Relaxed structures from a DFT study of Cl on S's site in HfS2 (P-3m1)

They can include metastable forms and reference structures, such as a clean host or a free molecule. Learned potentials proposed many of the starting structures, and made any amorphous part.

A periodic cell (ClHf18S35, charge +1), relaxed in r2SCAN+rVV10:
54
Lattice="10.8913 0 0 5.4457 9.4321 0 0 0 11.7602" pbc="T T T"
Hf 5.453 3.134 0.058
Hf 7.278 6.302 0.061
Hf 14.516 6.303 0.061
S 3.602 2.107 1.426
S 7.304 2.1 1.422
Cl 10.893 2.098 1.426
S 9.086 5.209 1.421
S 12.703 5.212 1.425
S 7.239 8.414 1.421
S 10.895 8.391 1.424
S 14.546 8.423 1.42
S 5.45 5.243 1.458
S 1.822 1.05 4.455
S 5.451 1.05 4.453
S 9.08 1.05 4.455
S 3.635 4.194 4.451
S 7.267 4.195 4.453
S 10.896 4.196 4.453
S 5.451 7.34 4.452
S 9.082 7.34 4.451
S 12.711 7.34 4.451
Hf 0.004 0.001 5.886
Hf 3.635 0.003 5.884
Hf 7.262 0 5.885
Hf 1.82 3.149 5.884
Hf 5.45 3.147 5.88
Hf 9.079 3.145 5.885
Hf 3.635 6.291 5.878
Hf 7.268 6.292 5.88
Hf 10.896 6.291 5.882
S 3.636 2.099 7.313
S 7.265 2.099 7.313
S 10.896 2.099 7.312
S 5.45 5.244 7.311
S 9.081 5.244 7.312
S 12.711 5.244 7.312
S 7.266 8.386 7.314
S 10.897 8.386 7.314
S 14.527 8.384 7.312
S 1.8 1.068 10.334
S 5.446 1.073 10.336
S 9.095 1.061 10.325
S 3.677 4.222 10.318
S 7.223 4.221 10.318
S 10.899 4.173 10.34
S 5.449 7.295 10.321
S 9.069 7.334 10.341
S 12.725 7.328 10.339
Hf 3.641 0.002 11.748
Hf 7.256 0.001 11.737
Hf 1.919 3.204 11.657
Hf 8.991 3.201 11.659
Hf 5.449 9.338 11.658
Hf 10.897 6.306 11.754

A periodic cell (ClHf18S35, atomic moments summing to 0.6 μB), relaxed in r2SCAN+rVV10:
54
Lattice="10.8913 0 0 5.4457 9.4321 0 0 0 11.7602" pbc="T T T"
Hf 7.271 6.3 0.048
Hf 5.456 3.136 0.053
Hf 14.521 6.302 0.056
S 3.605 2.099 1.426
S 7.304 2.097 1.435
Cl 10.891 2.097 1.421
S 9.076 5.208 1.43
S 12.701 5.213 1.426
S 7.231 8.405 1.427
S 10.89 8.385 1.426
S 14.551 8.417 1.432
S 5.454 5.239 1.469
S 5.451 1.049 4.452
S 1.823 1.052 4.457
S 9.08 1.052 4.457
S 3.635 4.194 4.453
S 7.268 4.197 4.455
S 10.899 4.197 4.456
S 5.45 7.344 4.455
S 9.085 7.34 4.453
S 12.711 7.34 4.451
Hf 0.004 0.003 5.888
Hf 3.636 0.002 5.885
Hf 7.263 0 5.884
Hf 1.821 3.148 5.887
Hf 5.451 3.146 5.88
Hf 9.08 3.147 5.886
Hf 3.634 6.291 5.879
Hf 7.268 6.293 5.88
Hf 10.897 6.292 5.883
S 3.635 2.098 7.312
S 7.266 2.097 7.312
S 10.896 2.1 7.315
S 5.451 5.242 7.307
S 9.08 5.244 7.312
S 12.71 5.245 7.312
S 7.265 8.387 7.314
S 10.896 8.387 7.313
S 14.527 8.384 7.312
S 1.809 1.072 10.344
S 5.45 1.068 10.325
S 9.087 1.063 10.32
S 3.68 4.227 10.299
S 7.22 4.227 10.3
S 10.905 4.181 10.347
S 5.447 7.296 10.3
S 9.08 7.343 10.34
S 12.723 7.335 10.329
Hf 7.258 0.001 11.747
Hf 1.932 3.211 11.671
Hf 8.977 3.201 11.661
Hf 5.442 9.331 11.654
Hf 3.64 0 11.751
Hf 10.894 6.3 11.754

A periodic cell (ClHf36S71, atomic moments summing to 0.6 μB), relaxed in r2SCAN+rVV10:
108
Lattice="10.8913 -6.2881 -5.8801 0 12.5762 -5.8801 10.8913 6.2881 5.8801" pbc="T T T"
S 10.892 -2.117 -7.311
S 9.07 1.048 -7.308
S 12.712 1.049 -7.308
S 7.261 4.194 -7.308
S 10.891 4.197 -7.314
S 14.52 4.194 -7.308
S 5.444 7.338 -7.308
S 9.076 7.339 -7.313
S 12.707 7.339 -7.312
S 16.338 7.338 -7.308
S 3.626 10.479 -7.309
S 7.263 10.481 -7.314
S 10.891 10.481 -7.312
S 14.519 10.481 -7.313
S 18.155 10.478 -7.309
Hf 7.244 0.035 -5.856
Hf 10.891 0 -5.89
Hf 14.537 0.036 -5.856
Hf 5.438 3.151 -5.878
Hf 9.082 3.15 -5.88
Hf 12.699 3.151 -5.88
Hf 3.633 6.278 -5.877
Hf 7.264 6.29 -5.877
Hf 10.891 6.293 -5.874
Hf 14.518 6.29 -5.876
Hf 1.84 9.4 -5.857
Hf 5.454 9.435 -5.88
Hf 9.079 9.432 -5.873
Hf 12.703 9.432 -5.873
Hf 16.327 9.434 -5.88
Hf 19.941 9.399 -5.856
Hf 7.263 12.568 -5.879
Hf 10.891 12.574 -5.878
Hf 14.518 12.569 -5.878
S 9.074 -1.079 -4.464
S 12.707 -1.08 -4.465
S 1.787 11.539 -4.465
S 19.995 11.539 -4.467
Cl 10.891 -4.193 -4.442
S 7.262 2.102 -4.434
S 10.89 2.08 -4.447
S 14.519 2.103 -4.434
S 5.446 5.239 -4.44
S 9.078 5.237 -4.443
S 12.704 5.237 -4.442
S 16.336 5.239 -4.439
S 3.638 8.38 -4.435
S 7.26 8.384 -4.443
S 10.891 8.382 -4.439
S 14.521 8.384 -4.442
S 18.143 8.379 -4.434
S 5.433 11.531 -4.445
S 9.074 11.525 -4.442
S 12.707 11.525 -4.442
S 16.347 11.53 -4.446
S 3.667 4.215 -1.456
S 18.115 4.214 -1.456
S 10.89 16.728 -1.457
S 9.073 1.05 -1.429
S 1.798 1.063 -1.431
S 5.447 1.055 -1.429
S 12.708 1.05 -1.429
S 16.334 1.057 -1.428
S 19.985 1.062 -1.432
S 7.259 4.195 -1.427
S 10.892 4.195 -1.435
S 14.522 4.196 -1.429
S 5.446 7.338 -1.426
S 9.076 7.338 -1.431
S 12.706 7.338 -1.432
S 16.336 7.337 -1.427
S 7.262 10.481 -1.433
S 10.891 10.481 -1.431
S 14.52 10.481 -1.433
S 9.077 13.625 -1.427
S 12.705 13.625 -1.427
Hf 1.918 3.202 -0.094
Hf 19.866 3.202 -0.094
Hf 10.892 18.749 -0.1
Hf 3.633 -0.001 -0.007
Hf 18.148 -0.001 -0.008
Hf 5.487 3.136 0.024
Hf 9.086 3.145 0.002
Hf 12.697 3.145 0.002
Hf 16.294 3.138 0.025
Hf 7.27 6.291 0.011
Hf 10.891 6.288 0.002
Hf 14.512 6.29 0.01
Hf 5.452 9.44 0.003
Hf 9.079 9.428 0.004
Hf 12.702 9.427 0.004
Hf 7.257 12.566 0.003
Hf 10.891 12.565 0.011
S 3.605 2.108 1.417
S 7.268 2.086 1.447
S 10.892 2.091 1.44
S 14.514 2.086 1.448
S 18.177 2.109 1.417
S 5.449 5.238 1.442
S 9.079 5.236 1.44
S 12.702 5.236 1.44
S 16.332 5.239 1.443
S 7.261 8.384 1.44
S 10.891 8.38 1.438
S 14.52 8.384 1.44
S 9.074 11.523 1.44
S 12.708 11.523 1.44
S 10.891 14.665 1.441

A periodic cell (ClHf36S71, charge +1), relaxed in r2SCAN+rVV10:
108
Lattice="10.8913 -6.2881 -5.8801 0 12.5762 -5.8801 10.8913 6.2881 5.8801" pbc="T T T"
S 10.89 -2.118 -7.31
S 9.068 1.046 -7.31
S 12.715 1.046 -7.309
S 7.26 4.195 -7.317
S 10.891 4.189 -7.314
S 14.523 4.194 -7.316
S 5.446 7.335 -7.318
S 9.077 7.337 -7.311
S 12.704 7.337 -7.311
S 16.336 7.336 -7.317
S 3.624 10.476 -7.309
S 7.256 10.483 -7.315
S 10.89 10.479 -7.311
S 14.525 10.483 -7.315
S 18.158 10.477 -7.311
Hf 7.244 0.038 -5.857
Hf 10.891 0.01 -5.889
Hf 14.54 0.038 -5.856
Hf 5.444 3.155 -5.88
Hf 9.075 3.153 -5.883
Hf 12.707 3.153 -5.883
Hf 16.338 3.153 -5.88
Hf 3.639 6.283 -5.881
Hf 7.26 6.289 -5.882
Hf 10.89 6.286 -5.873
Hf 14.521 6.29 -5.882
Hf 18.144 6.283 -5.881
Hf 1.838 9.399 -5.858
Hf 5.452 9.427 -5.884
Hf 9.073 9.434 -5.874
Hf 12.709 9.434 -5.874
Hf 16.331 9.429 -5.884
Hf 19.944 9.402 -5.858
Cl 10.89 -4.192 -4.463
S 9.076 -1.075 -4.467
S 12.706 -1.075 -4.467
S 10.891 2.091 -4.451
S 1.79 11.542 -4.467
S 5.441 11.531 -4.452
S 16.341 11.531 -4.451
S 19.99 11.544 -4.466
S 7.262 2.101 -4.433
S 14.52 2.101 -4.433
S 5.447 5.243 -4.442
S 9.072 5.24 -4.444
S 12.709 5.24 -4.444
S 16.335 5.241 -4.443
S 3.634 8.384 -4.434
S 7.258 8.383 -4.444
S 10.891 8.385 -4.446
S 14.524 8.384 -4.445
S 18.149 8.385 -4.435
S 9.077 11.531 -4.445
S 12.707 11.532 -4.445
S 3.671 4.216 -1.463
S 18.111 4.217 -1.464
S 10.892 16.723 -1.465
S 9.078 1.049 -1.436
S 12.705 1.048 -1.437
S 1.795 1.06 -1.43
S 5.447 1.057 -1.428
S 16.336 1.056 -1.431
S 19.986 1.059 -1.43
S 7.261 4.193 -1.43
S 10.89 4.188 -1.435
S 14.522 4.191 -1.428
S 5.445 7.337 -1.43
S 9.071 7.334 -1.432
S 12.71 7.334 -1.431
S 16.338 7.339 -1.429
S 7.257 10.482 -1.434
S 10.891 10.486 -1.43
S 14.525 10.483 -1.435
S 9.075 13.626 -1.429
S 12.708 13.625 -1.43
Hf 1.927 3.209 -0.104
Hf 19.855 3.208 -0.104
Hf 10.89 18.736 -0.104
Hf 3.637 -0.002 -0.008
Hf 7.268 -0.003 -0.003
Hf 10.892 0 -0.002
Hf 14.515 -0.002 -0.003
Hf 18.144 -0.003 -0.009
Hf 5.487 3.142 0.024
Hf 9.084 3.142 0
Hf 12.697 3.14 0
Hf 16.298 3.14 0.023
Hf 7.263 6.291 0.009
Hf 10.89 6.29 -0.001
Hf 14.518 6.291 0.009
Hf 9.077 9.431 0
Hf 12.706 9.432 -0.001
Hf 10.891 12.574 0.009
S 3.607 2.112 1.414
S 7.263 2.093 1.447
S 10.89 2.095 1.438
S 14.519 2.094 1.446
S 18.176 2.11 1.415
S 5.446 5.242 1.445
S 9.077 5.238 1.435
S 12.704 5.237 1.434
S 16.336 5.24 1.443
S 7.259 8.388 1.436
S 10.892 8.385 1.432
S 14.524 8.389 1.435
S 9.072 11.529 1.434
S 12.711 11.53 1.435
S 10.89 14.673 1.443

A periodic cell (ClHf18S35, charge +1), relaxed in HSE06:
54
Lattice="10.8913 0 0 5.4457 9.4321 0 0 0 11.7602" pbc="T T T"
Hf 5.454 3.134 0.058
Hf 7.278 6.302 0.061
Hf 14.516 6.303 0.061
S 3.602 2.107 1.433
S 7.304 2.1 1.429
Cl 10.893 2.098 1.433
S 9.086 5.21 1.428
S 12.703 5.212 1.433
S 7.239 8.413 1.428
S 10.895 8.391 1.431
S 14.546 8.423 1.428
S 5.45 5.244 1.466
S 1.822 1.05 4.448
S 5.451 1.05 4.446
S 9.08 1.05 4.447
S 3.635 4.194 4.444
S 7.267 4.195 4.445
S 10.896 4.196 4.445
S 5.451 7.34 4.444
S 9.082 7.339 4.444
S 12.711 7.34 4.443
Hf 0.004 0.001 5.886
Hf 3.635 0.002 5.884
Hf 7.262 0 5.885
Hf 1.819 3.149 5.884
Hf 5.451 3.147 5.88
Hf 9.079 3.145 5.885
Hf 3.635 6.291 5.878
Hf 7.268 6.292 5.88
Hf 10.896 6.291 5.882
S 3.636 2.099 7.32
S 7.266 2.099 7.321
S 10.896 2.099 7.32
S 5.45 5.244 7.318
S 9.081 5.244 7.32
S 12.711 5.244 7.319
S 7.266 8.386 7.321
S 10.897 8.386 7.321
S 14.527 8.384 7.32
S 1.8 1.068 10.326
S 5.446 1.073 10.329
S 9.095 1.062 10.318
S 3.677 4.221 10.31
S 7.223 4.221 10.31
S 10.899 4.173 10.332
S 5.449 7.294 10.313
S 9.069 7.334 10.333
S 12.725 7.327 10.332
Hf 3.641 0.002 11.748
Hf 7.256 0.001 11.737
Hf 1.919 3.205 11.657
Hf 8.991 3.201 11.659
Hf 5.449 9.338 11.658
Hf 10.897 6.306 11.754

A periodic cell (ClHf18S35, net moment 1 μB), relaxed in HSE06:
54
Lattice="10.8913 0 0 5.4457 9.4321 0 0 0 11.7602" pbc="T T T"
Hf 7.265 6.291 0.049
Hf 5.454 3.145 0.052
Hf 14.525 6.297 0.056
S 3.603 2.1 1.429
S 7.304 2.1 1.436
Cl 10.89 2.095 1.435
S 9.079 5.204 1.433
S 12.705 5.212 1.435
S 7.232 8.404 1.425
S 10.897 8.38 1.429
S 14.554 8.415 1.433
S 5.451 5.238 1.48
S 5.452 1.054 4.449
S 3.635 4.195 4.45
S 7.267 4.194 4.448
S 5.452 7.343 4.449
S 1.818 1.051 4.451
S 9.084 1.054 4.451
S 10.897 4.192 4.453
S 9.078 7.341 4.451
S 12.713 7.341 4.45
Hf 0.003 0 5.887
Hf 3.637 0.007 5.883
Hf 7.264 0.005 5.882
Hf 1.824 3.147 5.887
Hf 5.451 3.149 5.88
Hf 9.076 3.148 5.886
Hf 3.639 6.291 5.879
Hf 7.264 6.288 5.88
Hf 10.896 6.292 5.882
S 3.639 2.1 7.317
S 7.263 2.099 7.315
S 10.896 2.099 7.314
S 5.45 5.241 7.312
S 9.081 5.245 7.314
S 12.713 5.245 7.313
S 7.269 8.385 7.313
S 10.897 8.389 7.313
S 14.524 8.386 7.314
S 1.81 1.073 10.338
S 5.45 1.075 10.325
S 9.089 1.065 10.315
S 3.67 4.228 10.297
S 7.226 4.226 10.297
S 10.9 4.181 10.334
S 5.447 7.302 10.299
S 9.074 7.338 10.342
S 12.725 7.336 10.333
Hf 7.258 0.005 11.748
Hf 1.925 3.211 11.675
Hf 8.981 3.199 11.663
Hf 5.443 9.335 11.653
Hf 3.643 0.001 11.753
Hf 10.896 6.29 11.753

A periodic cell (ClHf18S35, charge +1), relaxed in DD-RSH-CAM:
54
Lattice="10.8913 0 0 5.4457 9.4321 0 0 0 11.7602" pbc="T T T"
Hf 5.453 3.134 0.058
Hf 7.278 6.302 0.061
Hf 14.516 6.303 0.061
S 3.603 2.107 1.434
S 7.304 2.1 1.43
Cl 10.893 2.098 1.434
S 9.086 5.21 1.429
S 12.703 5.212 1.433
S 7.239 8.414 1.429
S 10.895 8.392 1.432
S 14.546 8.423 1.428
S 5.45 5.243 1.467
S 5.451 1.05 4.445
S 1.822 1.05 4.447
S 9.08 1.05 4.447
S 3.635 4.194 4.443
S 7.267 4.195 4.444
S 10.896 4.196 4.445
S 5.451 7.34 4.444
S 9.081 7.339 4.443
S 12.711 7.34 4.442
Hf 0.004 0.001 5.886
Hf 3.635 0.003 5.884
Hf 7.262 0 5.885
Hf 1.82 3.148 5.884
Hf 5.45 3.147 5.88
Hf 9.079 3.145 5.885
Hf 3.635 6.291 5.878
Hf 7.268 6.292 5.88
Hf 10.896 6.292 5.882
S 3.636 2.099 7.321
S 7.266 2.099 7.321
S 10.897 2.099 7.321
S 5.45 5.244 7.319
S 9.081 5.244 7.32
S 12.712 5.244 7.32
S 7.267 8.386 7.322
S 10.897 8.386 7.322
S 14.527 8.384 7.321
S 1.8 1.067 10.325
S 5.446 1.073 10.328
S 9.095 1.061 10.317
S 3.677 4.221 10.309
S 7.223 4.22 10.31
S 10.899 4.173 10.332
S 5.449 7.295 10.312
S 9.069 7.334 10.333
S 12.725 7.327 10.331
Hf 3.641 0.002 11.748
Hf 7.256 0.002 11.737
Hf 1.919 3.204 11.657
Hf 8.991 3.201 11.659
Hf 5.449 9.338 11.658
Hf 10.897 6.306 11.754

A periodic cell (ClHf18S35, net moment 1 μB), relaxed in DD-RSH-CAM:
54
Lattice="10.8913 0 0 5.4457 9.4321 0 0 0 11.7602" pbc="T T T"
Hf 7.271 6.3 0.048
Hf 5.456 3.136 0.053
Hf 14.521 6.302 0.056
S 3.605 2.099 1.434
S 7.304 2.097 1.443
Cl 10.891 2.097 1.429
S 9.076 5.208 1.438
S 12.701 5.213 1.434
S 7.231 8.405 1.435
S 10.891 8.385 1.434
S 14.552 8.417 1.441
S 5.455 5.239 1.477
S 5.451 1.049 4.444
S 1.823 1.051 4.449
S 9.08 1.052 4.449
S 3.634 4.194 4.445
S 7.267 4.196 4.447
S 10.898 4.197 4.448
S 5.45 7.344 4.447
S 9.085 7.34 4.445
S 12.711 7.34 4.442
Hf 0.004 0.003 5.888
Hf 3.636 0.002 5.885
Hf 7.263 0 5.884
Hf 1.821 3.148 5.887
Hf 5.451 3.146 5.88
Hf 9.08 3.147 5.886
Hf 3.634 6.291 5.879
Hf 7.268 6.294 5.88
Hf 10.897 6.292 5.883
S 3.635 2.098 7.321
S 7.266 2.098 7.32
S 10.896 2.1 7.323
S 5.451 5.242 7.316
S 9.081 5.244 7.32
S 12.71 5.245 7.32
S 7.266 8.387 7.322
S 10.896 8.387 7.321
S 14.527 8.385 7.32
S 1.809 1.072 10.335
S 5.449 1.068 10.317
S 9.087 1.063 10.311
S 3.679 4.227 10.29
S 7.22 4.227 10.292
S 10.904 4.181 10.339
S 5.446 7.296 10.292
S 9.08 7.343 10.332
S 12.723 7.335 10.32
Hf 7.258 0.001 11.747
Hf 1.932 3.21 11.671
Hf 8.977 3.201 11.661
Hf 5.442 9.331 11.654
Hf 3.64 0 11.751
Hf 10.894 6.3 11.754
